Ni5AuPd2 (Cmmm)

Ni5AuPd2 was modelled from Pt3Pd (I4/mmm) by replacing Pt by Ni, then replacing 16.7% of the Ni by Au in an ordered pattern.

How was it computed?
r2SCAN: meta-GGA DFT, gave the structure
HISS: hybrid DFT, relaxed for itself
PBEsol: plane-wave DFT, relaxed for itself

Computing times, on virtual CPUs of a shared AMD EPYC server
Method | k-points | One run
r2SCAN | 9×9×7 | 2.6 min on 2 CPUs
PBEsol | 9×9×7 | 96 s on 1 CPU
HISS | 7×7×6 | 3.8 min on 12 CPUs
PBEsol+DMFT (w2dynamics) | 8×8×6 | not given
One run is the wall time to compute the 8-atom cell from scratch, at fixed geometry with those k-points, plus any analysis of its bands, orbitals and charges, which differs between methods. DMFT's k-points and times are for primitive cells, which can have fewer atoms, and one run covers its bands and all the iterations of its loop.

r2SCAN tends to overstate a metal's moments. HISS tends to make a metal's bands too wide and its moments too large, so a GGA is often nearer to measurement. HISS is a doubly range-separated hybrid on PBE, with exact exchange only at middle range. Bulk Ni5AuPd2 was computed with parallel spins. At its relaxed geometry under PBEsol, one antiparallel start ends about 25 meV per magnetic atom higher, and no other order was tried.

Where are the atoms?
The crystal is orthorhombic, Cmmm (No. 65), with a = 5.313 Å, b = 7.173 Å, c = 5.340 Å. Its sites are Pd 2a (0, 0, 0), 2c (0, 1/2, 1/2); Au 2b (0, 1/2, 0); Ni 2d (0, 0, 1/2), 8m (1/4, 1/4, 0.266).

What does the calculation predict?
Property | Method and value
Formation energy (eV/atom) | r2SCAN gives 0.074, PBEsol gives 0.072
Spin moment per atom (μB) | r2SCAN gives 0.57, HISS gives 0.66, PBEsol gives 0.47
Volume per atom (Å³) | r2SCAN gives 12.72, HISS gives 13.72, PBEsol gives 12.40
Bulk modulus (GPa) | PBEsol gives 208

It has no band gap in r2SCAN, and the states at the Fermi level are mainly Ni d. It has none in HISS either. The force field EAM disagrees on the bulk modulus, giving 140 GPa. Dynamical mean-field theory (PBEsol+DMFT in w2dynamics; U = 8.5 eV and J = 0.93 eV on Ni d; U = 5.1 eV and J = 0.7 eV on Pd d) describes the paramagnet at 600 K. Such results depend on U and J. The paramagnet is a Fermi liquid. It has a mass enhancement of 3.3 and no large unscreened d moment.

What is known of its stability?
At 0 K, r2SCAN finds it unstable, with imaginary vibration at the zone centre (down to 129i cm⁻¹), though PBEsol finds no imaginary vibration at the zone centre. In r2SCAN it is unstable against its elements.